Relaxed structures: Ru3As2

In Ru3As2, every Ru atom was replaced by Fe, Rh or Os. Each began in the structure of Ru3As2, and the atoms and the lattice relaxed within its symmetry.

Ru3As2 (P-3m1), relaxed in PBEsol (our DFT code):
{"group": "P-3m1", "cell": {"a": 3.963, "c": 5.507}, "sites": [["As", "2d", "1/3", "2/3", 0.7799], ["Ru", "1a", 0, 0, 0], ["Ru", "2d", "1/3", "2/3", 0.3354]]}

Ru3As2 (P-3m1), relaxed in LDA (VASP):
{"group": "P-3m1", "cell": {"a": 3.947, "c": 5.481}, "sites": [["As", "2d", "1/3", "2/3", 0.7799], ["Ru", "1a", 0, 0, 0], ["Ru", "2d", "1/3", "2/3", 0.3353]]}

Ru3As2 (P-3m1), relaxed in rMS-RPBEl (VASP):
{"group": "P-3m1", "cell": {"a": 3.972, "c": 5.539}, "sites": [["As", "2d", "1/3", "2/3", 0.78], ["Ru", "1a", 0, 0, 0], ["Ru", "2d", "1/3", "2/3", 0.3362]]}

Ru3As2 (P-3m1), relaxed in optB88-vdW (CP2K):
{"group": "P-3m1", "cell": {"a": 4.026, "c": 5.667}, "sites": [["As", "2d", "1/3", "2/3", 0.7764], ["Ru", "1a", 0, 0, 0], ["Ru", "2d", "1/3", "2/3", 0.3373]]}

Fe3As2 (P-3m1), spin-polarized, relaxed in LDA (VASP):
{"group": "P-3m1", "cell": {"a": 3.764, "c": 5.071}, "sites": [["As", "2d", "1/3", "2/3", 0.7788], ["Fe", "1a", 0, 0, 0], ["Fe", "2d", "1/3", "2/3", 0.3267]]}

Fe3As2 (P-3m1), spin-polarized, relaxed in rMS-RPBEl (VASP):
{"group": "P-3m1", "cell": {"a": 3.859, "c": 5.111}, "sites": [["As", "2d", "1/3", "2/3", 0.7699], ["Fe", "1a", 0, 0, 0], ["Fe", "2d", "1/3", "2/3", 0.3199]]}

Rh3As2 (P-3m1), unstable to distortion according to a learned potential, relaxed in LDA (VASP):
{"group": "P-3m1", "cell": {"a": 4.0, "c": 5.437}, "sites": [["As", "2d", "1/3", "2/3", 0.7808], ["Rh", "1a", 0, 0, 0], ["Rh", "2d", "1/3", "2/3", 0.334]]}

Rh3As2 (P-3m1), unstable to distortion according to a learned potential, relaxed in rMS-RPBEl (VASP):
{"group": "P-3m1", "cell": {"a": 4.04, "c": 5.468}, "sites": [["As", "2d", "1/3", "2/3", 0.7811], ["Rh", "1a", 0, 0, 0], ["Rh", "2d", "1/3", "2/3", 0.3333]]}

Rh3As2 (P-3m1), unstable to distortion according to a learned potential, relaxed in r2SCAN (VASP):
{"group": "P-3m1", "cell": {"a": 4.013, "c": 5.622}, "sites": [["As", "2d", "1/3", "2/3", 0.7748], ["Rh", "1a", 0, 0, 0], ["Rh", "2d", "1/3", "2/3", 0.3379]]}

Rh3As2 (P-3m1), unstable to distortion according to a learned potential, relaxed in HSE06 (our DFT code):
{"group": "P-3m1", "cell": {"a": 3.986, "c": 5.555}, "sites": [["As", "2d", "1/3", "2/3", 0.777], ["Rh", "1a", 0, 0, 0], ["Rh", "2d", "1/3", "2/3", 0.3376]]}

Os3As2 (P-3m1), relaxed in LDA (VASP):
{"group": "P-3m1", "cell": {"a": 4.017, "c": 5.447}, "sites": [["As", "2d", "1/3", "2/3", 0.7831], ["Os", "1a", 0, 0, 0], ["Os", "2d", "1/3", "2/3", 0.3331]]}

Os3As2 (P-3m1), relaxed in rMS-RPBEl (VASP):
{"group": "P-3m1", "cell": {"a": 4.037, "c": 5.433}, "sites": [["As", "2d", "1/3", "2/3", 0.7851], ["Os", "1a", 0, 0, 0], ["Os", "2d", "1/3", "2/3", 0.3324]]}

Os3As2 (P-3m1), relaxed in r2SCAN (VASP):
{"group": "P-3m1", "cell": {"a": 4.018, "c": 5.564}, "sites": [["As", "2d", "1/3", "2/3", 0.7776], ["Os", "1a", 0, 0, 0], ["Os", "2d", "1/3", "2/3", 0.3351]]}

Os3As2 (P-3m1), relaxed in HSE06 (our DFT code):
{"group": "P-3m1", "cell": {"a": 3.97, "c": 5.602}, "sites": [["As", "2d", "1/3", "2/3", 0.778], ["Os", "1a", 0, 0, 0], ["Os", "2d", "1/3", "2/3", 0.3378]]}

Os3As2 (P-3m1), relaxed in optB88-vdW (CP2K):
{"group": "P-3m1", "cell": {"a": 4.074, "c": 5.576}, "sites": [["As", "2d", "1/3", "2/3", 0.7801], ["Os", "1a", 0, 0, 0], ["Os", "2d", "1/3", "2/3", 0.3345]]}

Fe3As2 (P-3m1), held on the lattice of Ru3As2, spin-polarized, relaxed in PBEsol (our DFT code) (doubtful):
{"group": "P-3m1", "cell": {"a": 3.963, "c": 5.507}, "sites": [["As", "2d", "1/3", "2/3", 0.7564], ["Fe", "1a", 0, 0, 0], ["Fe", "2d", "1/3", "2/3", 0.3285]]}

Fe3As2 (P-3m1), held on the lattice of Ru3As2, spin-polarized, relaxed in LDA (VASP):
{"group": "P-3m1", "cell": {"a": 3.947, "c": 5.48}, "sites": [["As", "2d", "1/3", "2/3", 0.7588], ["Fe", "1a", 0, 0, 0], ["Fe", "2d", "1/3", "2/3", 0.3282]]}

Fe3As2 (P-3m1), held on the lattice of Ru3As2, spin-polarized, relaxed in r2SCAN (VASP) (doubtful):
{"group": "P-3m1", "cell": {"a": 3.962, "c": 5.633}, "sites": [["As", "2d", "1/3", "2/3", 0.7503], ["Fe", "1a", 0, 0, 0], ["Fe", "2d", "1/3", "2/3", 0.3214]]}

Fe3As2 (P-3m1), held on the lattice of Ru3As2, spin-polarized, relaxed in HSE06 (our DFT code) (doubtful):
{"group": "P-3m1", "cell": {"a": 3.924, "c": 5.604}, "sites": [["As", "2d", "1/3", "2/3", 0.7661], ["Fe", "1a", 0, 0, 0], ["Fe", "2d", "1/3", "2/3", 0.3423]]}
